Relaxed structures: Co2PdNi4

Films of Co2PdNi4 with (11-20) faces were cut to different thicknesses. Each has the bulk's composition, and bare surfaces. The in-plane lattice was held at the bulk's, and all atoms relaxed.

The (11-20) surface of Co2PdNi4 (R3m), 3.8 Å film, spin-polarized, relaxed in PBEsol:
21
Lattice="14.2972 0 0 -0.4423 4.3331 0 0 0 15.5148" pbc="T T F"
Pd 11.909 3.414 6.355
Ni 10.061 0.348 6.618
Ni 7.959 1.574 6.635
Ni -0.089 2.142 6.613
Ni 3.692 4.011 6.626
Co 1.982 0.907 6.656
Co 5.828 2.768 6.656
Co 6.054 0.613 7.757
Pd 12.131 1.248 7.757
Ni 3.908 1.84 7.757
Ni 9.889 2.533 7.757
Co 1.78 3.076 7.757
Ni 7.719 3.724 7.757
Ni -0.358 4.299 7.757
Ni 10.061 0.348 8.897
Co 1.982 0.907 8.858
Ni 7.959 1.574 8.88
Ni -0.089 2.142 8.902
Co 5.828 2.768 8.859
Ni 3.692 4.011 8.889
Pd 11.909 3.414 9.16

The (11-20) surface of Co2PdNi4 (R3m), 5.0 Å film, spin-polarized, relaxed in PBEsol:
28
Lattice="14.2972 0 0 -0.4423 4.3331 0 0 0 16.7722" pbc="T T F"
Pd 11.909 3.401 6.266
Ni 10.051 0.36 6.666
Co 1.993 0.897 6.723
Ni 7.942 1.585 6.682
Ni -0.08 2.117 6.654
Co 5.837 2.8 6.733
Ni 3.686 4.007 6.689
Co 6.054 0.634 7.725
Pd 12.13 1.237 7.684
Ni 3.914 1.842 7.701
Ni 9.885 2.541 7.704
Co 1.757 3.061 7.734
Ni 7.748 3.738 7.721
Ni -0.36 4.278 7.685
Co 1.978 0.894 9.038
Co 5.832 2.8 9.048
Ni 10.106 0.375 9.068
Ni 7.969 1.571 9.051
Ni -0.139 2.111 9.087
Pd 11.909 3.404 9.088
Ni 3.693 4.009 9.072
Co 6.058 0.633 10.04
Co 1.772 3.063 10.049
Ni 3.907 1.841 10.083
Ni 9.829 2.526 10.106
Ni 7.721 3.751 10.09
Ni -0.302 4.284 10.118
Pd 12.13 1.235 10.506

The (11-20) surface of Co2PdNi4 (R3m), 6.3 Å film, spin-polarized, relaxed in PBEsol:
35
Lattice="14.2972 0 0 -0.4423 4.3331 0 0 0 18.0296" pbc="T T F"
Pd 11.913 3.409 6.241
Ni 10.037 0.324 6.65
Ni -0.063 2.161 6.646
Co 2.008 0.922 6.713
Ni 7.935 1.552 6.687
Co 5.83 2.777 6.721
Ni 3.698 4.017 6.692
Pd 12.127 1.244 7.6
Ni 3.91 1.848 7.742
Ni 9.874 2.506 7.712
Ni 7.73 3.714 7.747
Ni -0.35 4.317 7.703
Co 6.057 0.623 7.773
Co 1.774 3.085 7.766
Ni 10.081 0.33 9.015
Co 1.949 0.9 9.015
Ni 7.978 1.57 9.015
Ni -0.122 2.147 9.015
Co 5.835 2.787 9.015
Pd 11.905 3.411 9.015
Ni 3.688 4.017 9.015
Co 6.057 0.623 10.257
Ni 3.91 1.848 10.288
Ni 9.874 2.506 10.317
Co 1.774 3.085 10.264
Ni 7.73 3.714 10.283
Ni -0.35 4.317 10.326
Pd 12.127 1.244 10.429
Co 2.008 0.922 11.317
Ni 7.935 1.552 11.343
Co 5.83 2.777 11.309
Ni 3.698 4.017 11.338
Ni 10.037 0.324 11.38
Ni -0.063 2.161 11.384
Pd 11.913 3.409 11.789
